Relaxed structures: SnGe7Si4

In SnGe7Si4, every Si atom was replaced by C or Pb. Each began in the structure of SnGe7Si4, and the atoms and the lattice relaxed within its symmetry.

SnGe7C4 (Cm), relaxed in PBEsol:
{"group": "Cm", "cell": {"a": 13.39, "b": 3.467, "c": 8.581, "beta": 105.96}, "sites": [["C", "2a", 0.0314, 0.5, 0.1315], ["C", "2a", 0.0869, 0, 0.6], ["C", "2a", 0.2506, 0.5, 0.8949], ["C", "2a", 0.3441, 0.5, 0.8188], ["Ge", "2a", 0.1065, 0.5, 0.7323], ["Ge", "2a", 0.1138, 0, 0.1769], ["Ge", "2a", 0.1896, 0, 0.4694], ["Ge", "2a", 0.2506, 0, 0.0316], ["Ge", "2a", 0.3088, 0.5, 0.5773], ["Ge", "2a", 0.42, 0, 0.2462], ["Ge", "2a", 0.4464, 0.5, 0.4467], ["Sn", "2a", 0.4512, 0, 0.8744]]}
